Relaxed structures: Ti3NbGe5Si3

One point defect at a time was put into Ti3NbGe5Si3: Si vacancy (next to 5 Ge, 1 Nb, 4 Si and 4 Ti); Ge vacancy (next to 5 Ge, 2 Nb and 3 Ti); Nb-on-Ge antisite (next to 8 Ge, 2 Nb, 1 Si and 3 Ti). The perfect cell has 36 atoms. Its lattice was held, and the atoms relaxed.

Ti3NbGe5Si3 (P2), relaxed in r2SCAN:
{"group": "P2", "cell": {"a": 4.933, "b": 8.491, "c": 5.008, "beta": 119.49}, "sites": [["Ge", "1a", 0, 0.8435, 0], ["Ge", "1b", 0, 0.5807, 0.5], ["Ge", "1b", 0, 0.9227, 0.5], ["Ge", "1c", 0.5, 0.6575, 0], ["Ge", "1d", 0.5, 0.4077, 0.5], ["Nb", "1d", 0.5, 0.7524, 0.5], ["Si", "1a", 0, 0.1651, 0], ["Si", "1c", 0.5, 0.3303, 0], ["Si", "1d", 0.5, 0.0909, 0.5], ["Ti", "1a", 0, 0.495, 0], ["Ti", "1b", 0, 0.2488, 0.5], ["Ti", "1c", 0.5, 0.0054, 0]]}

Ti3NbGe5Si3 (P2), relaxed in PBEsol:
{"group": "P2", "cell": {"a": 4.905, "b": 8.411, "c": 4.991, "beta": 119.41}, "sites": [["Ge", "1a", 0, 0.842, 0], ["Ge", "1b", 0, 0.5801, 0.5], ["Ge", "1b", 0, 0.9232, 0.5], ["Ge", "1c", 0.5, 0.6587, 0], ["Ge", "1d", 0.5, 0.4091, 0.5], ["Nb", "1d", 0.5, 0.7523, 0.5], ["Si", "1a", 0, 0.1664, 0], ["Si", "1c", 0.5, 0.3292, 0], ["Si", "1d", 0.5, 0.0896, 0.5], ["Ti", "1a", 0, 0.4956, 0], ["Ti", "1b", 0, 0.2489, 0.5], ["Ti", "1c", 0.5, 0.0048, 0]]}

A neutral Si vacancy (next to 5 Ge, 1 Nb, 4 Si and 4 Ti) in Ti3NbGe5Si3 (P2), 36-atom cell, relaxed in r2SCAN:
35
Lattice="0 8.4912 0 -7.3995 0 4.358 7.4007 0 4.3598" pbc="T T T"
Ti 0.003 4.205 0.016
Ge 0.048 7.191 0.03
Ti -1.279 2.143 2.181
Ge 1.234 3.323 2.18
Ge -1.238 4.938 2.18
Nb 1.234 6.26 2.18
Ge -1.09 7.921 2.177
Ge 3.557 7.921 2.182
Ti -4.93 0.054 4.32
Si 0.033 2.749 4.33
Ti 2.464 4.205 4.343
Ge -4.914 5.572 4.348
Ge 2.419 7.191 4.329
Ti 4.934 0.016 4.36
Ti -0.002 0.054 4.397
Si -2.466 1.388 4.359
Si 2.484 1.406 4.382
Si -4.965 2.749 4.388
Si 4.934 2.794 4.36
Ti -2.466 4.176 4.359
Ge -0.018 5.572 4.369
Ge 4.934 5.614 4.36
Ge -2.466 7.189 4.359
Si 3.708 0.763 6.522
Ti -3.654 2.143 6.536
Ti 1.234 2.117 6.539
Ge -1.22 3.479 6.54
Ge 3.688 3.479 6.537
Ge -3.694 4.938 6.537
Ge 1.234 4.943 6.539
Nb -1.239 6.413 6.548
Nb 3.707 6.413 6.529
Ge 1.234 7.853 6.539
Si -1.239 0.763 6.555
Si -0.016 1.406 8.695

A neutral Si vacancy (next to 5 Ge, 1 Nb, 4 Si and 4 Ti) in Ti3NbGe5Si3 (P2), 36-atom cell, relaxed in PBEsol:
35
Lattice="0 8.4112 0 -7.356 0 4.3464 7.3576 0 4.3489" pbc="T T T"
Ti 0.004 4.169 0.017
Ge 0.043 7.103 0.024
Ti -1.27 2.124 2.176
Ge 1.227 3.285 2.174
Ge -1.227 4.888 2.173
Ge 3.68 4.888 2.175
Nb 1.227 6.21 2.174
Ge -1.086 7.847 2.17
Ge 3.539 7.847 2.178
Ti 4.905 0.014 4.348
Ti -4.906 0.051 4.316
Si -2.451 1.387 4.347
Si 0.022 2.727 4.326
Si 4.905 2.758 4.348
Ti -2.451 4.146 4.347
Ti 2.449 4.169 4.332
Ge -4.887 5.532 4.338
Ge 4.905 5.569 4.348
Ge -2.451 7.108 4.347
Ge 2.41 7.103 4.324
Ti 0.003 0.051 4.379
Si 2.457 1.398 4.356
Si -4.925 2.727 4.368
Ge -0.016 5.532 4.356
Si -1.229 0.747 6.538
Si 3.684 0.747 6.505
Ti -3.633 2.124 6.518
Ti 1.227 2.098 6.522
Ge -1.214 3.457 6.525
Ge 3.669 3.457 6.518
Ge 1.227 4.89 6.522
Nb -1.231 6.349 6.53
Nb 3.686 6.349 6.514
Ge 1.227 7.784 6.522
Si -0.002 1.398 8.687

A neutral Ge vacancy (next to 5 Ge, 2 Nb and 3 Ti) in Ti3NbGe5Si3 (P2), 36-atom cell, relaxed in r2SCAN:
35
Lattice="0 8.4912 0 -7.3995 0 4.358 7.4007 0 4.3598" pbc="T T T"
Ge -0.018 7.1 0.019
Si -3.702 0.771 2.184
Si 1.236 0.771 2.174
Ti -1.233 2.026 2.179
Ti 3.689 2.136 2.191
Ge -3.544 3.587 2.162
Ge 1.078 3.587 2.196
Ge 3.724 4.96 2.234
Nb 1.278 6.419 2.176
Ge -1.233 7.706 2.179
Ge 3.71 7.835 2.187
Ge -0.093 5.537 4.235
Ti -0.005 0.058 4.343
Si -0.039 2.831 4.333
Ge -2.448 7.1 4.339
Ti -4.933 0.026 4.358
Ti 4.94 0.058 4.376
Si -7.386 1.409 4.352
Si -2.48 1.409 4.364
Si 2.467 1.413 4.359
Si -4.933 2.819 4.358
Si 4.973 2.831 4.385
Ti -2.472 4.212 4.389
Ti 2.467 4.175 4.359
Ge -4.933 5.551 4.358
Ge 2.467 7.123 4.359
Ge 5.028 5.537 4.484
Si -1.232 0.762 6.538
Ti 1.245 2.136 6.527
Ge -1.232 3.478 6.538
Ge 1.211 4.96 6.484
Nb -1.232 6.387 6.538
Nb 3.656 6.419 6.543
Ge 1.224 7.835 6.532
Ti 0.007 4.212 8.688

A neutral Ge vacancy (next to 5 Ge, 2 Nb and 3 Ti) in Ti3NbGe5Si3 (P2), 36-atom cell, relaxed in PBEsol:
35
Lattice="0 8.4112 0 -7.356 0 4.3464 7.3576 0 4.3489" pbc="T T T"
Ge -0.011 7.032 0.013
Si -3.678 0.758 2.177
Si 1.227 0.758 2.17
Ti -1.226 2.018 2.174
Ti 3.668 2.117 2.184
Ge -3.53 3.559 2.157
Ge 1.078 3.559 2.19
Ge 3.704 4.909 2.229
Nb 1.269 6.358 2.167
Ge -1.226 7.637 2.174
Ge 3.686 7.767 2.183
Ge -0.102 5.492 4.212
Ti -4.904 0.024 4.347
Ti -0.005 0.049 4.331
Si -7.344 1.406 4.342
Si 2.453 1.409 4.348
Si -4.904 2.785 4.347
Si -0.031 2.787 4.328
Ti 2.453 4.141 4.348
Ge -4.904 5.508 4.347
Ge -2.44 7.032 4.335
Ge 2.453 7.034 4.348
Ti 4.911 0.049 4.365
Si -2.463 1.406 4.352
Si 4.937 2.787 4.368
Ti -2.458 4.176 4.373
Ge 5.008 5.492 4.484
Si -1.225 0.743 6.521
Ti 1.238 2.117 6.512
Ge -1.225 3.458 6.521
Ge 1.202 4.909 6.467
Nb -1.225 6.325 6.521
Nb 3.637 6.358 6.529
Ge 1.22 7.767 6.513
Ti 0.008 4.176 8.67

A neutral Nb-on-Ge antisite (next to 8 Ge, 2 Nb, 1 Si and 3 Ti) in Ti3NbGe5Si3 (P2), 36-atom cell, relaxed in r2SCAN:
36
Lattice="0 8.4912 0 -7.3995 0 4.358 7.4007 0 4.3598" pbc="T T T"
Si -0.012 1.396 0.008
Ge 0.021 7.105 0.027
Si 1.206 0.77 2.209
Ti -1.233 2.118 2.179
Ge -3.709 3.497 2.203
Ge 1.243 3.497 2.156
Ge -1.233 4.944 2.179
Ge 3.638 4.899 2.16
Ge -1.233 7.84 2.179
Nb 1.176 6.382 2.283
Ti 4.944 0.019 4.327
Ge 4.94 5.539 4.297
Ge -2.487 7.105 4.332
Ti -0.009 0.019 4.391
Ti -4.933 0.169 4.358
Si -2.454 1.396 4.351
Si 2.467 1.392 4.359
Si 0.004 2.787 4.365
Si 4.93 2.787 4.353
Si -4.933 2.939 4.358
Ti -2.449 4.2 4.371
Ti 2.467 4.175 4.359
Ge -0.005 5.539 4.421
Nb -4.933 5.861 4.358
Ge 2.467 7.142 4.359
Nb 3.758 6.382 6.435
Si -1.232 0.766 6.538
Si 3.728 0.77 6.51
Ti -3.7 2.07 6.531
Ti 1.235 2.07 6.546
Ge -1.232 3.464 6.538
Nb -1.232 6.412 6.538
Ge -3.736 7.777 6.495
Ge 1.297 4.899 6.558
Ge 1.271 7.777 6.581
Ti -0.016 4.2 8.706

A neutral Nb-on-Ge antisite (next to 8 Ge, 2 Nb, 1 Si and 3 Ti) in Ti3NbGe5Si3 (P2), 36-atom cell, relaxed in PBEsol:
36
Lattice="0 8.4112 0 -7.356 0 4.3464 7.3576 0 4.3489" pbc="T T T"
Si -0.01 1.396 0.007
Ge 0.018 7.03 0.026
Si 1.201 0.752 2.202
Ti -1.226 2.099 2.174
Ge -3.682 3.469 2.192
Ge 1.231 3.469 2.156
Ge -1.226 4.894 2.174
Ge 3.618 4.852 2.156
Ge -1.226 7.77 2.174
Nb 1.174 6.319 2.271
Ti 4.916 0.014 4.318
Ti -4.904 0.16 4.347
Si -2.442 1.396 4.34
Si 2.453 1.387 4.348
Si 4.902 2.751 4.342
Si -4.904 2.904 4.347
Ti 2.453 4.14 4.348
Ge 4.91 5.498 4.29
Nb -4.904 5.794 4.347
Ge -2.47 7.03 4.321
Ge 2.453 7.064 4.348
Ti -0.01 0.014 4.378
Si 0.005 2.751 4.354
Ti -2.438 4.167 4.36
Ge -0.004 5.498 4.406
Nb 3.732 6.319 6.425
Si -1.225 0.75 6.521
Si 3.705 0.752 6.494
Ti -3.679 2.055 6.514
Ti 1.23 2.055 6.528
Ge -1.225 3.445 6.521
Ge 1.288 4.852 6.54
Nb -1.225 6.349 6.521
Ge -3.709 7.712 6.481
Ge 1.259 7.712 6.561
Ti -0.012 4.167 8.683
